Computed properties of YInGaSb3 (C2/m)

This crystal was modelled from YScAlN3 (C2/m; itself made from ScN by substitution) by replacing Sc by In, then replacing Al by Ga, then replacing N by Sb.

How was it computed?
The geometry is from PBEsol (VASP, 520 eV cutoff) under symmetry constraints. Single-point runs followed with LAK (VASP). Values from the machine-learned potential PET-OMat-S follow a separate relaxation.

Computing times, on virtual CPUs of a shared server
Method | k-points | Work | Runs | Total CPU time
PBEsol (VASP) | 8×4×8 | 4 cells of 12 atoms, relaxed | 37 | 7.9 h
LAK (VASP) | 8×4×8 | 4 cells of 12 atoms, fixed geometry | 30 | 4.8 h
HSE03 (VASP) | 4×2×4 | 2 cells of 12 atoms, fixed geometry | 2 | 6.4 h
PET-OMat-S | n/a | 4 cells of 12 atoms, relaxed, some with phonons and elastic constants | 152 | 0.6 min
This crystal was computed as one of a series. A total includes any relaxation, mostly from another method's geometry, and further runs for band edges, spin states, other properties or references, whose cells and meshes can differ.

An atom moved by 1.1 Å as the cell relaxed, so its bonds may not be those that it was built with. A machine-learned potential finds that this structure, once disturbed, distorts and gains at least 44 meV per atom. The density of states is a broadened average over interpolated bands, and can be 20% or more from the value at the Fermi level itself.

Where are the atoms?
data_YInGaSb3
_symmetry_space_group_name_H-M 'C2/m'
_symmetry_Int_Tables_number 12
_cell_length_a 18.833
_cell_length_b 4.239
_cell_length_c 8.129
_cell_angle_alpha 90
_cell_angle_beta 107.67
_cell_angle_gamma 90
loop_
_atom_site_label
_atom_site_fract_x
_atom_site_fract_y
_atom_site_fract_z
Sb1 0 0 0
Sb2 0.325 0 0.5855
Sb3 0.3737 0 0.0782
Sb4 0 0 0.5
Ga1 0.522 0 0.2833
In1 0.1573 0 0.677
Y1 0.2139 0 0.1741

What is known of its stability?
At 0 K, PET-OMat-S finds it unstable, with imaginary vibration at the zone centre (down to 35i cm⁻¹).

What does the calculation predict?
Method | Formation energy (eV/atom) | Volume per atom (Å³) | Bulk modulus (GPa) | Density of states within 0.4 eV of E_F (states/eV per atom)
PBEsol | −0.262 | 25.77 | n/a | 0.51
PET-OMat-S | −0.222 | 27.42 | 41 | n/a
LAK | n/a | n/a | n/a | 0.45

It has no band gap in PBEsol, and the states at the Fermi level are mainly Sb p and Y d.